Relaxed structures: ZrTaSe2Te2

The amount of Nb in ZrTaSe2Te2 was varied, by putting it in place of one Ta atom in cells of 72, 42 and 24 atoms. In each cell the atoms and the lattice relaxed.

ZrTaSe2Te2 (P-3m1), relaxed in LDA (Quantum ESPRESSO):
{"group": "P-3m1", "cell": {"a": 3.648, "c": 12.471}, "sites": [["Se", "2d", "1/3", "2/3", 0.3703], ["Ta", "1a", 0, 0, 0], ["Te", "2d", "1/3", "2/3", 0.8559], ["Zr", "1b", 0, 0, 0.5]]}

Nb substituting for Ta in ZrTaSe2Te2 (P-3m1), 8.33% Nb, relaxed in r2SCAN+D3(BJ) (our DFT code) (doubtful: the cells may differ in a second way, such as a distortion that only some of them made, so their differences needn't come from the stated change):
{"group": "P-31m", "cell": {"a": 12.935, "c": 12.997}, "sites": [["Nb", "1a", 0, 0, 0], ["Se", "6k", 0, 0.1669, 0.6224], ["Se", "6k", 0, 0.3335, 0.3772], ["Se", "12l", 0.1667, 0.5002, 0.623], ["Ta", "2c", "1/3", "2/3", 0], ["Ta", "3f", 0, 0.5, 0], ["Ta", "6i", 0.1574, 0.3148, 0], ["Te", "6k", 0, 0.1632, 0.1453], ["Te", "6k", 0, 0.3319, 0.8631], ["Te", "12l", 0.1664, 0.4962, 0.1333], ["Zr", "1b", 0, 0, 0.5], ["Zr", "2d", "1/3", "2/3", 0.5], ["Zr", "3g", 0, 0.5, 0.5], ["Zr", "6j", 0.1667, 0.3334, 0.5]]}

Nb substituting for Ta in ZrTaSe2Te2 (P-3m1), 8.33% Nb, relaxed in rVV10 (our DFT code) (doubtful: the cells may differ in a second way, such as a distortion that only some of them made, so their differences needn't come from the stated change):
{"group": "P-31m", "cell": {"a": 13.093, "c": 13.06}, "sites": [["Nb", "1a", 0, 0, 0], ["Se", "6k", 0, 0.1671, 0.3762], ["Se", "6k", 0, 0.3337, 0.6245], ["Se", "12l", 0.1667, 0.5002, 0.3753], ["Ta", "2c", "1/3", "2/3", 0], ["Ta", "3f", 0, 0.5, 0], ["Ta", "6i", 0.1558, 0.3116, 0], ["Te", "6k", 0, 0.1626, 0.8513], ["Te", "6k", 0, 0.3318, 0.1388], ["Te", "12l", 0.1664, 0.4955, 0.8653], ["Zr", "1b", 0, 0, 0.5], ["Zr", "2d", "1/3", "2/3", 0.5], ["Zr", "3g", 0, 0.5, 0.5], ["Zr", "6j", 0.1668, 0.3336, 0.5]]}

Nb substituting for Ta in ZrTaSe2Te2 (P-3m1), 14.3% Nb, relaxed in r2SCAN+D3(BJ) (our DFT code) (doubtful: the cells may differ in a second way, such as a distortion that only some of them made, so their differences needn't come from the stated change):
{"group": "P-3", "cell": {"a": 9.899, "c": 13.004}, "sites": [["Nb", "1a", 0, 0, 0], ["Se", "2d", "1/3", "2/3", 0.6222], ["Se", "6g", 0.0481, 0.8095, 0.6221], ["Se", "6g", 0.0956, 0.619, 0.3772], ["Ta", "6g", 0.1234, 0.3983, 0.0008], ["Te", "2d", "1/3", "2/3", 0.1188], ["Te", "6g", 0.0511, 0.8158, 0.1461], ["Te", "6g", 0.0999, 0.6188, 0.8676], ["Zr", "1b", 0, 0, 0.5], ["Zr", "6g", 0.1426, 0.4291, 0.4999]]}

Nb substituting for Ta in ZrTaSe2Te2 (P-3m1), 14.3% Nb, relaxed in rVV10 (our DFT code) (doubtful: the cells may differ in a second way, such as a distortion that only some of them made, so their differences needn't come from the stated change):
{"group": "P-3", "cell": {"a": 10.02, "c": 13.065}, "sites": [["Nb", "1a", 0, 0, 0], ["Se", "2d", "1/3", "2/3", 0.6239], ["Se", "6g", 0.0481, 0.8093, 0.6235], ["Se", "6g", 0.0958, 0.619, 0.3754], ["Ta", "6g", 0.1206, 0.3931, 0.0013], ["Te", "2d", "1/3", "2/3", 0.1178], ["Te", "6g", 0.051, 0.8163, 0.1498], ["Te", "6g", 0.1003, 0.6184, 0.8664], ["Zr", "1b", 0, 0, 0.5], ["Zr", "6g", 0.1424, 0.4293, 0.5]]}

Nb substituting for Ta in ZrTaSe2Te2 (P-3m1), 25% Nb, relaxed in r2SCAN+D3(BJ) (our DFT code):
{"group": "P-3m1", "cell": {"a": 7.468, "c": 12.973}, "sites": [["Nb", "1a", 0, 0, 0], ["Se", "2d", "1/3", "2/3", 0.623], ["Se", "6i", 0.1666, 0.3333, 0.3769], ["Ta", "3e", 0, 0.5, 0], ["Te", "2d", "1/3", "2/3", 0.1372], ["Te", "6i", 0.1674, 0.3348, 0.8624], ["Zr", "1b", 0, 0, 0.5], ["Zr", "3f", 0, 0.5, 0.5]]}

Nb substituting for Ta in ZrTaSe2Te2 (P-3m1), 25% Nb, relaxed in rVV10 (our DFT code):
{"group": "P-3m1", "cell": {"a": 7.558, "c": 13.033}, "sites": [["Nb", "1a", 0, 0, 0], ["Se", "2d", "1/3", "2/3", 0.6246], ["Se", "6i", 0.1666, 0.3333, 0.3752], ["Ta", "3e", 0, 0.5, 0], ["Te", "2d", "1/3", "2/3", 0.1394], ["Te", "6i", 0.1673, 0.3345, 0.8602], ["Zr", "1b", 0, 0, 0.5], ["Zr", "3f", 0, 0.5, 0.5]]}

Nb substituting for Ta in ZrTaSe2Te2 (P-3m1), 25% Nb, relaxed in LDA (Quantum ESPRESSO):
{"group": "P-3m1", "cell": {"a": 7.285, "c": 12.455}, "sites": [["Nb", "1a", 0, 0, 0], ["Se", "2d", "1/3", "2/3", 0.63], ["Se", "6i", 0.1666, 0.3333, 0.3699], ["Ta", "3e", 0, 0.5, 0], ["Te", "2d", "1/3", "2/3", 0.1446], ["Te", "6i", 0.1671, 0.3342, 0.8551], ["Zr", "1b", 0, 0, 0.5], ["Zr", "3f", 0, 0.5, 0.5]]}

Nb substituting for Ta in ZrTaSe2Te2 (P-3m1), 25% Nb, relaxed in HSE06+D3(BJ) (our DFT code):
{"group": "P-3m1", "cell": {"a": 7.282, "c": 12.422}, "sites": [["Nb", "1a", 0, 0, 0], ["Se", "2d", "1/3", "2/3", 0.6303], ["Se", "6i", 0.1666, 0.3332, 0.3695], ["Ta", "3e", 0, 0.5, 0], ["Te", "2d", "1/3", "2/3", 0.1448], ["Te", "6i", 0.167, 0.334, 0.8551], ["Zr", "1b", 0, 0, 0.5], ["Zr", "3f", 0, 0.5, 0.5]]}
